Relaxed structures: CaYPd4Al2

Films of CaYPd4Al2 with (11-20) faces were cut to different thicknesses. Each has the bulk's composition, and bare surfaces. The in-plane lattice was held at the bulk's, and all atoms relaxed.

CaYPd4Al2 (P-6m2), relaxed in PBEsol:
{"group": "P-6m2", "cell": {"a": 4.313, "c": 9.23}, "sites": [["Al", "2i", "2/3", "1/3", 0.2537], ["Ca", "1a", 0, 0, 0], ["Pd", "2g", 0, 0, 0.3311], ["Pd", "2h", "1/3", "2/3", 0.1831], ["Y", "1d", "1/3", "2/3", 0.5]]}

CaYPd4Al2 (P-6m2), relaxed in r2SCAN+D3(BJ):
{"group": "P-6m2", "cell": {"a": 4.311, "c": 9.265}, "sites": [["Al", "2i", "2/3", "1/3", 0.2528], ["Ca", "1a", 0, 0, 0], ["Pd", "2g", 0, 0, 0.3302], ["Pd", "2h", "1/3", "2/3", 0.1816], ["Y", "1d", "1/3", "2/3", 0.5]]}

The (11-20) surface of CaYPd4Al2 (P-6m2), 4.3 Å film, relaxed in r2SCAN:
16
Lattice="9.3904 0 0 0 7.5036 0 0 0 15.1565" pbc="T T F"
Ca 0 3.794 6.336
Pd 1.477 1.079 6.519
Pd 7.913 1.079 6.519
Y 4.695 1.209 6.531
Pd 3.286 3.909 6.492
Pd 6.104 3.909 6.492
Al 2.352 6.267 6.873
Al 7.038 6.267 6.873
Al 2.352 2.515 8.284
Al 7.038 2.515 8.284
Pd 1.477 4.831 8.638
Pd 7.913 4.831 8.638
Y 4.695 4.961 8.625
Pd 3.286 0.157 8.665
Pd 6.104 0.157 8.665
Ca 0 0.042 8.82

The (11-20) surface of CaYPd4Al2 (P-6m2), 4.3 Å film, relaxed in PBEsol:
16
Lattice="9.2302 0 0 0 7.4705 0 0 0 15.1565" pbc="T T F"
Ca 0 3.762 6.337
Pd 1.456 1.097 6.533
Pd 7.774 1.097 6.533
Y 4.615 1.22 6.534
Pd 3.221 3.869 6.506
Pd 6.009 3.869 6.506
Al 2.31 6.239 6.822
Al 6.92 6.239 6.822
Al 2.31 2.504 8.335
Al 6.92 2.504 8.335
Pd 1.456 4.832 8.623
Pd 7.774 4.832 8.623
Y 4.615 4.955 8.623
Pd 3.221 0.133 8.651
Pd 6.009 0.133 8.651
Ca 0 0.027 8.82

The (11-20) surface of CaYPd4Al2 (P-6m2), 4.3 Å film, relaxed in r2SCAN+D3(BJ):
16
Lattice="9.2652 0 0 0 7.4669 0 0 0 15.1565" pbc="T T F"
Ca 0 3.79 6.332
Pd 1.478 1.096 6.498
Pd 7.788 1.096 6.498
Y 4.633 1.188 6.53
Pd 3.222 3.868 6.475
Pd 6.043 3.868 6.475
Al 2.317 6.236 6.849
Al 6.949 6.236 6.849
Al 2.317 2.503 8.308
Al 6.949 2.503 8.308
Y 4.633 4.922 8.626
Pd 3.222 0.135 8.681
Pd 6.043 0.135 8.681
Pd 1.478 4.829 8.659
Pd 7.788 4.829 8.659
Ca 0 0.057 8.824

The (11-20) surface of CaYPd4Al2 (P-6m2), 6.5 Å film, relaxed in r2SCAN:
24
Lattice="9.3904 0 0 0 7.5036 0 0 0 17.3131" pbc="T T F"
Ca 0 3.696 6.348
Y 4.695 1.296 6.487
Pd 1.813 1.209 6.557
Pd 7.578 1.209 6.557
Pd 3.15 3.798 6.598
Pd 6.24 3.798 6.598
Al 2.372 6.231 6.678
Al 7.018 6.231 6.678
Pd 3.231 0.015 8.657
Pd 6.159 0.015 8.657
Ca 0 0.104 8.657
Al 2.372 2.535 8.657
Al 7.018 2.535 8.657
Pd 1.49 4.974 8.657
Y 4.695 4.95 8.657
Pd 7.9 4.974 8.657
Al 2.372 6.231 10.635
Al 7.018 6.231 10.635
Pd 3.15 3.798 10.715
Pd 6.24 3.798 10.715
Pd 1.813 1.209 10.756
Pd 7.578 1.209 10.756
Y 4.695 1.296 10.826
Ca 0 3.696 10.965

The (11-20) surface of CaYPd4Al2 (P-6m2), 6.5 Å film, relaxed in PBEsol:
24
Lattice="9.2302 0 0 0 7.4705 0 0 0 17.3131" pbc="T T F"
Ca 0 3.677 6.337
Y 4.615 1.296 6.483
Pd 1.75 1.206 6.564
Pd 7.48 1.206 6.564
Pd 3.105 3.776 6.6
Pd 6.125 3.776 6.6
Al 2.332 6.207 6.683
Al 6.898 6.207 6.683
Pd 3.184 0.029 8.657
Pd 6.046 0.029 8.657
Ca 0 0.098 8.657
Al 2.324 2.52 8.657
Al 6.907 2.52 8.657
Pd 1.457 4.941 8.657
Y 4.615 4.928 8.657
Pd 7.773 4.941 8.657
Al 2.332 6.207 10.63
Al 6.898 6.207 10.63
Pd 1.75 1.206 10.749
Pd 7.48 1.206 10.749
Pd 3.105 3.776 10.713
Pd 6.125 3.776 10.713
Y 4.615 1.296 10.83
Ca 0 3.677 10.976

The (11-20) surface of CaYPd4Al2 (P-6m2), 6.5 Å film, relaxed in r2SCAN+D3(BJ):
24
Lattice="9.2652 0 0 0 7.4669 0 0 0 17.3131" pbc="T T F"
Ca 0 3.701 6.312
Y 4.633 1.271 6.466
Pd 1.736 1.202 6.554
Pd 7.529 1.202 6.554
Pd 3.113 3.775 6.592
Pd 6.152 3.775 6.592
Al 2.333 6.204 6.671
Al 6.933 6.204 6.671
Pd 3.18 0.024 8.657
Pd 6.085 0.024 8.657
Ca 0 0.095 8.657
Al 2.329 2.518 8.657
Al 6.937 2.518 8.657
Pd 1.467 4.946 8.657
Y 4.633 4.93 8.657
Pd 7.798 4.946 8.657
Al 2.333 6.204 10.642
Al 6.933 6.204 10.642
Pd 3.113 3.775 10.721
Pd 6.152 3.775 10.721
Pd 1.736 1.202 10.759
Pd 7.529 1.202 10.759
Y 4.633 1.271 10.847
Ca 0 3.701 11.001

The (11-20) surface of CaYPd4Al2 (P-6m2), 8.6 Å film, relaxed in r2SCAN:
32
Lattice="9.3904 0 0 0 7.5036 0 0 0 19.4696" pbc="T T F"
Ca 0 3.69 6.427
Pd 1.866 1.202 6.512
Pd 7.524 1.202 6.512
Y 4.695 1.304 6.542
Pd 3.129 3.799 6.592
Pd 6.261 3.799 6.592
Al 2.438 6.238 6.668
Al 6.952 6.238 6.668
Ca 0 0.032 8.546
Al 2.341 2.518 8.637
Al 7.05 2.518 8.637
Pd 1.599 5.005 8.7
Y 4.695 4.981 8.654
Pd 7.791 5.005 8.7
Pd 3.154 7.501 8.712
Pd 6.236 7.501 8.712
Y 4.695 1.23 10.815
Pd 1.599 1.253 10.77
Pd 7.791 1.253 10.77
Pd 3.154 3.749 10.757
Pd 6.236 3.749 10.757
Al 2.341 6.269 10.832
Al 7.05 6.269 10.832
Ca 0 3.784 10.924
Al 2.438 2.486 12.802
Al 6.952 2.486 12.802
Pd 3.129 0.047 12.878
Pd 6.261 0.047 12.878
Y 4.695 5.056 12.927
Pd 1.866 4.954 12.958
Pd 7.524 4.954 12.958
Ca 0 7.442 13.043

The (11-20) surface of CaYPd4Al2 (P-6m2), 8.6 Å film, relaxed in PBEsol:
32
Lattice="9.2302 0 0 0 7.4705 0 0 0 19.4696" pbc="T T F"
Ca 0 3.673 6.418
Pd 1.804 1.202 6.528
Pd 7.426 1.202 6.528
Y 4.615 1.301 6.541
Pd 3.094 3.777 6.604
Pd 6.136 3.777 6.604
Al 2.402 6.211 6.664
Al 6.828 6.211 6.664
Ca 0 0.032 8.552
Al 2.292 2.505 8.648
Al 6.938 2.505 8.648
Pd 3.109 0.001 8.71
Pd 6.121 0.001 8.71
Pd 1.558 4.979 8.696
Y 4.615 4.96 8.665
Pd 7.673 4.979 8.696
Pd 1.558 1.244 10.774
Y 4.615 1.225 10.805
Pd 7.673 1.244 10.774
Pd 3.109 3.736 10.76
Pd 6.121 3.736 10.76
Al 2.292 6.241 10.822
Al 6.938 6.241 10.822
Ca 0 3.767 10.918
Al 2.402 2.475 12.805
Al 6.828 2.475 12.805
Pd 3.094 0.041 12.866
Pd 6.136 0.041 12.866
Pd 1.804 4.937 12.941
Pd 7.426 4.937 12.941
Y 4.615 5.037 12.928
Ca 0 7.408 13.051

The (11-20) surface of CaYPd4Al2 (P-6m2), 8.6 Å film, relaxed in r2SCAN+D3(BJ):
32
Lattice="9.2652 0 0 0 7.4669 0 0 0 19.4696" pbc="T T F"
Ca 0 3.692 6.393
Pd 1.793 1.194 6.512
Pd 7.472 1.194 6.512
Y 4.633 1.282 6.521
Pd 3.096 3.778 6.589
Pd 6.169 3.778 6.589
Al 2.395 6.207 6.661
Al 6.87 6.207 6.661
Ca 0 0.032 8.555
Al 2.299 2.504 8.633
Al 6.966 2.504 8.633
Pd 3.11 0 8.71
Pd 6.155 0 8.71
Pd 1.56 4.979 8.698
Y 4.633 4.96 8.659
Pd 7.705 4.979 8.698
Pd 1.56 1.245 10.771
Y 4.633 1.227 10.81
Pd 7.705 1.245 10.771
Pd 3.11 3.733 10.76
Pd 6.155 3.733 10.76
Al 2.299 6.238 10.836
Al 6.966 6.238 10.836
Ca 0 3.765 10.914
Al 2.395 2.474 12.809
Al 6.87 2.474 12.809
Pd 3.096 0.045 12.881
Pd 6.169 0.045 12.881
Y 4.633 5.015 12.949
Pd 1.793 4.927 12.957
Pd 7.472 4.927 12.957
Ca 0 7.425 13.077

The (11-20) surface of CaYPd4Al2 (P-6m2), 10.8 Å film, relaxed in r2SCAN:
40
Lattice="9.3904 0 0 0 7.5036 0 0 0 21.6261" pbc="T T F"
Ca 0 3.709 6.407
Pd 1.835 1.198 6.519
Pd 7.555 1.198 6.519
Y 4.695 1.273 6.543
Pd 3.173 3.804 6.586
Pd 6.217 3.804 6.586
Al 2.436 6.242 6.654
Al 6.954 6.242 6.654
Ca 0 0.056 8.596
Al 2.378 2.518 8.613
Al 7.012 2.518 8.613
Pd 1.604 4.997 8.662
Y 4.695 4.971 8.695
Pd 7.787 4.997 8.662
Pd 3.163 7.501 8.711
Pd 6.227 7.501 8.711
Pd 1.724 1.263 10.813
Y 4.695 1.295 10.813
Pd 7.666 1.263 10.813
Ca 0 3.709 10.813
Pd 3.059 3.752 10.813
Pd 6.332 3.752 10.813
Al 2.308 6.241 10.813
Al 7.083 6.241 10.813
Y 4.695 4.971 12.931
Pd 3.163 7.501 12.915
Pd 6.227 7.501 12.915
Ca 0 0.056 13.03
Al 2.378 2.518 13.013
Al 7.012 2.518 13.013
Pd 1.604 4.997 12.964
Pd 7.787 4.997 12.964
Pd 3.173 3.804 15.04
Pd 6.217 3.804 15.04
Al 2.436 6.242 14.972
Al 6.954 6.242 14.972
Pd 1.835 1.198 15.107
Pd 7.555 1.198 15.107
Y 4.695 1.273 15.083
Ca 0 3.709 15.219

The (11-20) surface of CaYPd4Al2 (P-6m2), 10.8 Å film, relaxed in PBEsol:
40
Lattice="9.2302 0 0 0 7.4705 0 0 0 21.6261" pbc="T T F"
Ca 0 3.69 6.405
Pd 1.77 1.196 6.54
Pd 7.461 1.196 6.54
Y 4.615 1.274 6.55
Pd 3.13 3.782 6.603
Pd 6.101 3.782 6.603
Al 2.401 6.217 6.658
Al 6.829 6.217 6.658
Ca 0 0.054 8.606
Al 2.331 2.505 8.629
Al 6.899 2.505 8.629
Pd 3.118 0.001 8.715
Pd 6.112 0.001 8.715
Pd 1.562 4.973 8.666
Y 4.615 4.953 8.704
Pd 7.668 4.973 8.666
Pd 1.677 1.253 10.813
Y 4.615 1.286 10.813
Pd 7.553 1.253 10.813
Ca 0 3.691 10.813
Pd 3.017 3.737 10.813
Pd 6.213 3.737 10.813
Al 2.257 6.213 10.813
Al 6.973 6.213 10.813
Pd 3.118 0.001 12.911
Pd 6.112 0.001 12.911
Y 4.615 4.953 12.922
Ca 0 0.054 13.02
Al 2.331 2.505 12.997
Al 6.899 2.505 12.997
Pd 1.562 4.973 12.961
Pd 7.668 4.973 12.961
Pd 3.13 3.782 15.023
Pd 6.101 3.782 15.023
Al 2.401 6.217 14.968
Al 6.829 6.217 14.968
Pd 1.77 1.196 15.086
Pd 7.461 1.196 15.086
Y 4.615 1.274 15.076
Ca 0 3.69 15.221

The (11-20) surface of CaYPd4Al2 (P-6m2), 10.8 Å film, relaxed in r2SCAN+D3(BJ):
40
Lattice="9.2652 0 0 0 7.4669 0 0 0 21.6261" pbc="T T F"
Ca 0 3.708 6.377
Pd 1.754 1.189 6.525
Pd 7.511 1.189 6.525
Y 4.633 1.252 6.528
Pd 3.134 3.785 6.585
Pd 6.131 3.785 6.585
Al 2.383 6.213 6.653
Al 6.882 6.213 6.653
Ca 0 0.056 8.616
Al 2.338 2.504 8.611
Al 6.928 2.504 8.611
Pd 3.118 0.001 8.71
Pd 6.147 0.001 8.71
Pd 1.563 4.97 8.667
Y 4.633 4.951 8.698
Pd 7.702 4.97 8.667
Pd 1.677 1.257 10.813
Y 4.633 1.285 10.813
Pd 7.588 1.257 10.813
Ca 0 3.69 10.813
Pd 3.026 3.732 10.813
Pd 6.239 3.732 10.813
Al 2.27 6.21 10.813
Al 6.996 6.21 10.813
Pd 3.118 0.001 12.916
Pd 6.147 0.001 12.916
Y 4.633 4.951 12.928
Ca 0 0.056 13.01
Al 2.338 2.504 13.015
Al 6.928 2.504 13.015
Pd 1.563 4.97 12.959
Pd 7.702 4.97 12.959
Pd 3.134 3.785 15.041
Pd 6.131 3.785 15.041
Al 2.383 6.213 14.973
Al 6.882 6.213 14.973
Pd 1.754 1.189 15.101
Pd 7.511 1.189 15.101
Y 4.633 1.252 15.098
Ca 0 3.708 15.25
